Relaxed structures: NaTaN2

Films of NaTaN2 with (110) faces were cut to different thicknesses. Each has the bulk's composition, and bare surfaces. Indices refer to the conventional cell of the ordered crystal (I-42d). The in-plane lattice was held at the bulk's, and all atoms relaxed.

NaTaN2 (I-42d), relaxed in HSE06:
{"group": "I-42d", "cell": {"a": 5.343, "c": 8.79}, "sites": [["N", "8d", 0.1615, 0.75, 0.625], ["Na", "4a", 0, 0, 0], ["Ta", "4b", 0, 0, 0.5]]}

NaTaN2 (I-42d), relaxed in r2SCAN+D3(BJ)-ATM:
{"group": "I-42d", "cell": {"a": 5.312, "c": 8.741}, "sites": [["N", "8d", 0.1666, 0.75, 0.625], ["Na", "4a", 0, 0, 0], ["Ta", "4b", 0, 0, 0.5]]}

The (110) surface of NaTaN2 (I-42d), 3.8 Å film, relaxed in HSE06:
8
Lattice="5.7958 0.0075 0 -0.8776 5.729 0 0 0 15.5216" pbc="T T F"
N 3.153 5.285 6.584
Ta 4.882 5.641 6.785
Na 2.388 3.097 7.031
N 0.204 1.749 7.25
N -0.235 4.613 8.271
Na 2.827 0.233 8.49
Ta 5.321 2.776 8.736
N 3.592 2.421 8.938

The (110) surface of NaTaN2 (I-42d), 3.8 Å film, relaxed in PBEsol:
8
Lattice="5.7804 0 0 -0.8826 5.7126 0 0 0 15.5216" pbc="T T F"
N 3.129 5.274 6.583
Ta 4.875 5.621 6.759
Na 2.393 3.073 7.019
N 0.182 1.742 7.261
N -0.259 4.599 8.261
Na 2.834 0.216 8.503
Ta 5.317 2.764 8.763
N 3.57 2.418 8.939

The (110) surface of NaTaN2 (I-42d), 3.8 Å film, relaxed in r2SCAN:
8
Lattice="5.7863 0.0061 0 -0.8775 5.7194 0 0 0 15.5216" pbc="T T F"
N 3.141 5.28 6.585
Ta 4.878 5.634 6.775
Na 2.39 3.074 7.014
N 0.198 1.753 7.247
N -0.241 4.613 8.275
Na 2.828 0.215 8.508
Ta 5.317 2.775 8.747
N 3.579 2.42 8.937

The (110) surface of NaTaN2 (I-42d), 3.8 Å film, relaxed in r2SCAN+D3(BJ)-ATM:
8
Lattice="5.7626 0.007 0 -0.873 5.6961 0 0 0 15.5216" pbc="T T F"
N 3.122 5.257 6.58
Ta 4.858 5.621 6.779
Na 2.401 3.03 6.986
N 0.184 1.772 7.222
N -0.252 4.62 8.299
Na 2.837 0.182 8.535
Ta 5.294 2.773 8.743
N 3.559 2.409 8.941

The (110) surface of NaTaN2 (I-42d), 7.5 Å film, relaxed in HSE06:
16
Lattice="5.7958 0.0075 0 -0.8776 5.729 0 0 0 19.284" pbc="T T F"
N 3.178 5.243 6.621
Ta 4.894 5.69 6.796
Na 2.409 2.99 6.926
N 0.141 1.838 7.151
N -0.218 4.743 8.326
Na 2.928 0.031 8.683
Ta 5.317 2.861 8.675
N 3.483 2.42 9.051
N 0.585 2.416 10.233
Na 0.03 0.027 10.601
Ta 2.419 2.857 10.609
N 2.68 4.746 10.958
N 3.039 1.841 12.133
Na 5.307 2.993 12.358
Ta 1.996 5.686 12.488
N 0.28 5.239 12.663

The (110) surface of NaTaN2 (I-42d), 7.5 Å film, relaxed in PBEsol:
16
Lattice="5.7804 0 0 -0.8826 5.7126 0 0 0 19.284" pbc="T T F"
N 3.165 5.218 6.634
Ta 4.897 5.66 6.794
Na 2.398 2.967 6.915
N 0.135 1.832 7.159
N -0.229 4.748 8.355
Na 2.934 0.023 8.686
Ta 5.288 2.853 8.681
N 3.451 2.405 9.037
N 0.561 2.405 10.247
Na 0.044 0.023 10.598
Ta 2.398 2.853 10.603
N 2.662 4.748 10.929
N 3.025 1.832 12.125
Na 5.288 2.967 12.369
Ta 2.007 5.66 12.49
N 0.275 5.218 12.65

The (110) surface of NaTaN2 (I-42d), 7.5 Å film, relaxed in r2SCAN:
16
Lattice="5.7863 0.0061 0 -0.8775 5.7194 0 0 0 19.284" pbc="T T F"
N 3.17 5.234 6.628
Ta 4.895 5.678 6.798
Na 2.41 2.967 6.908
N 0.145 1.841 7.151
N -0.223 4.749 8.348
Na 2.925 0.026 8.686
Ta 5.304 2.859 8.68
N 3.464 2.41 9.038
N 0.571 2.407 10.246
Na 0.032 0.023 10.598
Ta 2.41 2.856 10.604
N 2.67 4.752 10.936
N 3.038 1.844 12.133
Na 5.303 2.97 12.376
Ta 2.002 5.675 12.486
N 0.277 5.231 12.656

The (110) surface of NaTaN2 (I-42d), 7.5 Å film, relaxed in r2SCAN+D3(BJ)-ATM:
16
Lattice="5.7626 0.007 0 -0.873 5.6961 0 0 0 19.284" pbc="T T F"
N 3.152 5.216 6.626
Ta 4.878 5.658 6.8
Na 2.411 2.943 6.901
N 0.148 1.843 7.144
N -0.227 4.739 8.362
Na 2.914 0.022 8.688
Ta 5.282 2.849 8.682
N 3.445 2.394 9.034
N 0.564 2.391 10.25
Na 0.032 0.018 10.596
Ta 2.401 2.846 10.602
N 2.654 4.743 10.922
N 3.03 1.847 12.14
Na 5.292 2.946 12.383
Ta 1.997 5.654 12.484
N 0.271 5.212 12.658

The (110) surface of NaTaN2 (I-42d), 11.3 Å film, relaxed in HSE06:
24
Lattice="5.7958 0.0075 0 -0.8776 5.729 0 0 0 23.0463" pbc="T T F"
N 3.189 5.245 6.611
Ta 4.908 5.678 6.787
Na 2.419 2.999 6.92
N 0.165 1.82 7.153
N -0.205 4.724 8.317
Na 2.913 0.056 8.653
Ta 5.336 2.845 8.678
N 3.493 2.431 9.039
N 0.592 2.397 10.243
Ta 2.429 2.89 10.587
Na 4.918 5.711 10.56
N 2.603 4.791 10.906
N 3.042 1.927 12.141
Ta 2.867 0.026 12.46
Na 5.357 2.846 12.486
N 0.153 5.261 12.804
N 3.054 5.296 14.008
Na 2.474 2.92 14.393
Ta 4.897 5.71 14.369
N 0.234 1.859 14.73
N -0.274 4.684 15.893
Na 2.858 0.134 16.127
Ta 5.347 2.813 16.26
N 3.628 2.38 16.435

The (110) surface of NaTaN2 (I-42d), 11.3 Å film, relaxed in PBEsol:
24
Lattice="5.7804 0 0 -0.8826 5.7126 0 0 0 23.0463" pbc="T T F"
N 3.177 5.218 6.634
Ta -0.868 5.646 6.793
Na 2.412 2.973 6.92
N 0.162 1.812 7.17
N -0.214 4.728 8.352
Na 2.915 0.047 8.662
Ta 5.312 2.836 8.693
N 3.468 2.411 9.037
N 0.573 2.385 10.264
Ta 2.413 2.881 10.592
Na 4.894 5.693 10.562
N 2.594 4.787 10.895
N 3.035 1.93 12.152
Ta 2.854 0.025 12.455
Na 5.335 2.836 12.485
N 0.131 5.241 12.782
N 3.026 5.267 14.01
Na 2.474 2.904 14.385
Ta 4.871 5.692 14.354
N 0.227 1.871 14.694
N -0.279 4.668 15.876
Na 2.854 0.116 16.126
Ta -0.427 2.79 16.254
N 3.618 2.362 16.413

The (110) surface of NaTaN2 (I-42d), 11.3 Å film, relaxed in r2SCAN:
24
Lattice="5.7863 0.0061 0 -0.8775 5.7194 0 0 0 23.0463" pbc="T T F"
N 3.18 5.234 6.622
Ta 4.908 5.666 6.792
Na 2.424 2.972 6.907
N 0.169 1.822 7.157
N -0.211 4.73 8.342
Na 2.908 0.051 8.658
Ta 5.324 2.843 8.687
N 3.478 2.418 9.034
N 0.581 2.388 10.259
Ta 2.423 2.886 10.589
Na 4.907 5.702 10.56
N 2.604 4.793 10.895
N 3.042 1.933 12.151
Ta 2.862 0.027 12.457
Na 5.346 2.843 12.486
N 0.142 5.248 12.788
N 3.04 5.277 14.013
Na 2.47 2.911 14.388
Ta 4.886 5.703 14.359
N 0.228 1.87 14.705
N -0.269 4.682 15.889
Na 2.862 0.113 16.139
Ta 5.347 2.806 16.254
N 3.618 2.375 16.424

The (110) surface of NaTaN2 (I-42d), 11.3 Å film, relaxed in r2SCAN+D3(BJ)-ATM:
24
Lattice="5.7626 0.007 0 -0.873 5.6961 0 0 0 23.0463" pbc="T T F"
N 3.163 5.217 6.627
Ta 4.892 5.645 6.801
Na 2.424 2.948 6.905
N 0.173 1.826 7.157
N -0.215 4.721 8.362
Na 2.899 0.045 8.669
Ta 5.302 2.834 8.694
N 3.459 2.4 9.033
N 0.573 2.374 10.269
Ta 2.413 2.873 10.592
Na 4.886 5.682 10.566
N 2.599 4.778 10.89
N 3.035 1.93 12.157
Ta 2.85 0.025 12.455
Na 5.323 2.834 12.481
N 0.137 5.222 12.777
N 3.023 5.248 14.013
Na 2.462 2.893 14.377
Ta 4.866 5.682 14.352
N 0.222 1.873 14.685
N -0.263 4.674 15.889
Na 2.86 0.1 16.141
Ta 5.328 2.797 16.245
N 3.599 2.369 16.419

The (110) surface of NaTaN2 (I-42d), 15.0 Å film, relaxed in HSE06:
32
Lattice="5.7958 0.0075 0 -0.8776 5.729 0 0 0 26.8087" pbc="T T F"
N 3.195 5.243 6.604
Ta 4.913 5.677 6.779
Na 2.427 2.993 6.91
N 0.17 1.82 7.143
N -0.201 4.725 8.31
Na 2.921 0.046 8.65
Ta 5.342 2.845 8.668
N 3.5 2.425 9.03
N 0.597 2.396 10.232
Ta 2.436 2.88 10.58
Na -0.873 5.712 10.552
N 2.616 4.777 10.907
N 3.053 1.913 12.132
Ta 2.879 0.015 12.462
Na 5.337 2.876 12.456
N 0.156 5.276 12.793
N 3.054 5.279 14.016
Ta 5.777 0.019 14.347
Na 2.44 2.873 14.353
N 0.155 1.91 14.676
N -0.282 4.774 15.902
Ta 5.334 2.884 16.229
Na 2.024 5.715 16.256
N 3.495 2.4 16.576
N 0.602 2.421 17.779
Ta 2.444 2.842 18.14
Na 0.024 0.043 18.159
N 2.697 4.729 18.498
N 3.068 1.824 19.665
Na 5.325 2.997 19.899
Ta 2.016 5.674 20.029
N 0.297 5.239 20.205

The (110) surface of NaTaN2 (I-42d), 15.0 Å film, relaxed in PBEsol:
32
Lattice="5.7804 0 0 -0.8826 5.7126 0 0 0 26.8087" pbc="T T F"
N 3.184 5.215 6.634
Ta -0.861 5.645 6.793
Na 2.421 2.966 6.917
N 0.168 1.812 7.168
N -0.208 4.728 8.354
Na 2.926 0.037 8.666
Ta 5.318 2.835 8.691
N 3.475 2.404 9.035
N 0.578 2.384 10.262
Ta 2.421 2.871 10.592
Na -0.879 5.699 10.563
N 2.609 4.772 10.904
N 3.046 1.916 12.151
Ta 2.869 0.014 12.465
Na 5.314 2.865 12.46
N 0.138 5.252 12.783
N 3.029 5.252 14.025
Ta 5.759 0.014 14.344
Na 2.424 2.865 14.348
N 0.156 1.916 14.658
N -0.281 4.772 15.905
Ta 5.312 2.871 16.217
Na 2.011 5.699 16.246
N 3.469 2.384 16.547
N 0.584 2.404 17.774
Na 0.036 0.037 18.143
Ta 2.428 2.835 18.118
N 2.682 4.728 18.455
N 3.058 1.812 19.641
Na 5.311 2.966 19.891
Ta 2.029 5.645 20.016
N 0.294 5.215 20.175

The (110) surface of NaTaN2 (I-42d), 15.0 Å film, relaxed in r2SCAN:
32
Lattice="5.7863 0.0061 0 -0.8775 5.7194 0 0 0 26.8087" pbc="T T F"
N 3.186 5.231 6.618
Ta 4.914 5.665 6.788
Na 2.432 2.965 6.9
N 0.174 1.823 7.15
N -0.206 4.731 8.339
Na 2.919 0.041 8.658
Ta 5.33 2.843 8.681
N 3.485 2.411 9.028
N 0.586 2.388 10.252
Ta 2.43 2.876 10.585
Na -0.874 5.704 10.557
N 2.617 4.778 10.9
N 3.052 1.919 12.145
Ta 2.874 0.016 12.463
Na 5.326 2.873 12.458
N 0.148 5.26 12.784
N 3.041 5.263 14.024
Ta 5.767 0.019 14.346
Na 2.433 2.87 14.351
N 0.159 1.916 14.664
N -0.276 4.775 15.908
Ta 5.323 2.879 16.224
Na 2.019 5.707 16.252
N 3.479 2.391 16.557
N 0.592 2.408 17.781
Ta 2.437 2.84 18.128
Na 0.025 0.037 18.151
N 2.687 4.734 18.47
N 3.067 1.826 19.659
Na 5.325 2.969 19.909
Ta 2.021 5.662 20.021
N 0.293 5.228 20.191

The (110) surface of NaTaN2 (I-42d), 15.0 Å film, relaxed in r2SCAN+D3(BJ)-ATM:
32
Lattice="5.7626 0.007 0 -0.873 5.6961 0 0 0 26.8087" pbc="T T F"
N 3.169 5.214 6.63
Ta 4.898 5.645 6.805
Na 2.432 2.942 6.906
N 0.179 1.826 7.158
N -0.21 4.722 8.366
Na 2.909 0.035 8.676
Ta 5.308 2.834 8.695
N 3.466 2.394 9.035
N 0.579 2.373 10.269
Ta 2.421 2.864 10.594
Na -0.871 5.682 10.568
N 2.613 4.764 10.901
N 3.045 1.917 12.158
Ta 2.862 0.015 12.466
Na 5.304 2.862 12.461
N 0.142 5.231 12.778
N 3.023 5.235 14.031
Ta 5.743 0.018 14.342
Na 2.423 2.858 14.348
N 0.164 1.913 14.651
N -0.269 4.761 15.908
Ta 5.302 2.867 16.214
Na 2.01 5.685 16.24
N 3.46 2.377 16.539
N 0.585 2.39 17.774
Na 0.027 0.032 18.133
Ta 2.427 2.831 18.113
N 2.672 4.726 18.442
N 3.06 1.83 19.651
Na -0.449 2.939 19.903
Ta 2.016 5.641 20.004
N 0.288 5.211 20.179
